Relaxed structures: ZrPt6Al

One point defect at a time was put into ZrPt6Al: Pt-on-Zr antisite; Pt vacancy (next to 4 Al and 8 Pt); Zr-on-Pt antisite (next to 4 Al and 8 Pt). The perfect cell has 32 atoms. Its lattice was held, and the atoms relaxed.

A neutral Pt-on-Zr antisite in ZrPt6Al (P4/mmm), 32-atom cell, relaxed in r2SCAN (VASP):
{"group": "I4/mmm", "cell": {"a": 7.952, "c": 15.72}, "sites": [["Al", "4d", 0, 0.5, 0.25], ["Al", "4e", 0, 0, 0.25], ["Pt", "2a", 0, 0, 0], ["Pt", "8f", 0.25, 0.25, 0.25], ["Pt", "8h", 0.2499, 0.2499, 0.5], ["Pt", "16n", 0, 0.25, 0.3717], ["Pt", "16n", 0, 0.2503, 0.1287], ["Zr", "2b", 0, 0, 0.5], ["Zr", "4c", 0, 0.5, 0]]}

A neutral Pt-on-Zr antisite in ZrPt6Al (P4/mmm), 32-atom cell, relaxed in PBEsol (VASP):
{"group": "I4/mmm", "cell": {"a": 7.898, "c": 15.657}, "sites": [["Al", "4d", 0, 0.5, 0.25], ["Al", "4e", 0, 0, 0.25], ["Pt", "2a", 0, 0, 0], ["Pt", "8f", 0.25, 0.25, 0.25], ["Pt", "8h", 0.25, 0.25, 0], ["Pt", "16n", 0, 0.25, 0.1281], ["Pt", "16n", 0, 0.2501, 0.3722], ["Zr", "2b", 0, 0, 0.5], ["Zr", "4c", 0, 0.5, 0]]}

A neutral Pt vacancy (next to 4 Al and 8 Pt) in ZrPt6Al (P4/mmm), 32-atom cell, relaxed in r2SCAN (VASP):
{"group": "I4/mmm", "cell": {"a": 7.952, "c": 15.72}, "sites": [["Al", "8h", 0.2462, 0.2462, 0.5], ["Pt", "2a", 0, 0, 0], ["Pt", "4c", 0, 0.5, 0], ["Pt", "4d", 0, 0.5, 0.25], ["Pt", "4e", 0, 0, 0.2525], ["Pt", "16n", 0, 0.2469, 0.3818], ["Pt", "16n", 0, 0.2505, 0.1214], ["Zr", "8f", 0.25, 0.25, 0.25]]}

A neutral Pt vacancy (next to 4 Al and 8 Pt) in ZrPt6Al (P4/mmm), 32-atom cell, relaxed in PBEsol (VASP):
{"group": "I4/mmm", "cell": {"a": 7.898, "c": 15.657}, "sites": [["Al", "8h", 0.2456, 0.2456, 0.5], ["Pt", "2a", 0, 0, 0], ["Pt", "4c", 0, 0.5, 0], ["Pt", "4d", 0, 0.5, 0.25], ["Pt", "4e", 0, 0, 0.2523], ["Pt", "16n", 0, 0.2473, 0.3808], ["Pt", "16n", 0, 0.2504, 0.1217], ["Zr", "8f", 0.25, 0.25, 0.25]]}

A neutral Zr-on-Pt antisite (next to 4 Al and 8 Pt) in ZrPt6Al (P4/mmm), 32-atom cell, relaxed in r2SCAN (VASP):
{"group": "I4/mmm", "cell": {"a": 7.952, "c": 15.72}, "sites": [["Al", "8h", 0.2336, 0.2336, 0], ["Pt", "2a", 0, 0, 0], ["Pt", "4c", 0, 0.5, 0], ["Pt", "4d", 0, 0.5, 0.25], ["Pt", "4e", 0, 0, 0.2529], ["Pt", "16n", 0, 0.25, 0.1239], ["Pt", "16n", 0, 0.253, 0.3813], ["Zr", "2b", 0, 0, 0.5], ["Zr", "8f", 0.25, 0.25, 0.25]]}

A neutral Zr-on-Pt antisite (next to 4 Al and 8 Pt) in ZrPt6Al (P4/mmm), 32-atom cell, relaxed in PBEsol (VASP):
{"group": "I4/mmm", "cell": {"a": 7.898, "c": 15.657}, "sites": [["Al", "8h", 0.2346, 0.2346, 0], ["Pt", "2a", 0, 0, 0], ["Pt", "4c", 0, 0.5, 0], ["Pt", "4d", 0, 0.5, 0.25], ["Pt", "4e", 0, 0, 0.2528], ["Pt", "16n", 0, 0.25, 0.1242], ["Pt", "16n", 0, 0.253, 0.3807], ["Zr", "2b", 0, 0, 0.5], ["Zr", "8f", 0.25, 0.25, 0.25]]}
